Relaxed structures: LiSr2AgP2

The Li and Ag atoms of LiSr2AgP2 were arranged in different patterns on the sites that they share. All patterns used one cell of 24 atoms with 8 of these sites, and the atoms and the lattice relaxed.

LiSr2AgP2 (Pmma), relaxed in r2SCAN (VASP):
{"group": "Pmma", "cell": {"a": 8.217, "b": 4.387, "c": 7.583}, "sites": [["Ag", "2f", 0.25, 0.5, 0.8354], ["Li", "2e", 0.25, 0, 0.3322], ["P", "2e", 0.25, 0, 0.6598], ["P", "2f", 0.25, 0.5, 0.1744], ["Sr", "2a", 0, 0, 0], ["Sr", "2d", 0, 0.5, 0.5]]}

LiSr2AgP2 (Pmma), relaxed in PBEsol (VASP):
{"group": "Pmma", "cell": {"a": 8.105, "b": 4.346, "c": 7.512}, "sites": [["Ag", "2f", 0.25, 0.5, 0.8345], ["Li", "2e", 0.25, 0, 0.3308], ["P", "2e", 0.25, 0, 0.6606], ["P", "2f", 0.25, 0.5, 0.1726], ["Sr", "2a", 0, 0, 0], ["Sr", "2d", 0, 0.5, 0.5]]}

LiSr2AgP2 (Amm2), relaxed in PBEsol (VASP):
{"group": "Amm2", "cell": {"a": 8.098, "b": 8.689, "c": 15.046}, "sites": [["Ag", "2a", 0, 0, 0.5], ["Ag", "2b", 0.5, 0, 0.1678], ["Ag", "4e", 0.5, 0.2484, 0.4163], ["Li", "2a", 0, 0, 0.001], ["Li", "2b", 0.5, 0, 0.6666], ["Li", "4d", 0, 0.2484, 0.2494], ["P", "2a", 0, 0, 0.1666], ["P", "2a", 0, 0, 0.6696], ["P", "2b", 0.5, 0, 0.0001], ["P", "2b", 0.5, 0, 0.5031], ["P", "4d", 0, 0.2458, 0.9152], ["P", "4e", 0.5, 0.245, 0.7483], ["Sr", "4c", 0.2488, 0, 0.3338], ["Sr", "4c", 0.2497, 0, 0.8338], ["Sr", "8f", 0.2479, 0.2499, 0.0829]]}

LiSr2AgP2 (Pmmn), relaxed in r2SCAN (VASP):
{"group": "Pmmn", "origin": 2, "cell": {"a": 4.389, "b": 8.214, "c": 7.583}, "sites": [["Ag", "2b", 0.25, 0.75, 0.0842], ["Li", "2a", 0.25, 0.25, 0.4176], ["P", "2a", 0.25, 0.25, 0.0905], ["P", "2b", 0.25, 0.75, 0.4242], ["Sr", "4e", 0.25, 0.002, 0.7516]]}

LiSr2AgP2 (Pmmn), relaxed in PBEsol (VASP):
{"group": "Pmmn", "origin": 2, "cell": {"a": 4.348, "b": 8.099, "c": 7.513}, "sites": [["Ag", "2b", 0.25, 0.75, 0.0837], ["Li", "2a", 0.25, 0.25, 0.419], ["P", "2a", 0.25, 0.25, 0.0894], ["P", "2b", 0.25, 0.75, 0.4224], ["Sr", "4e", 0.25, 0.0018, 0.7516]]}
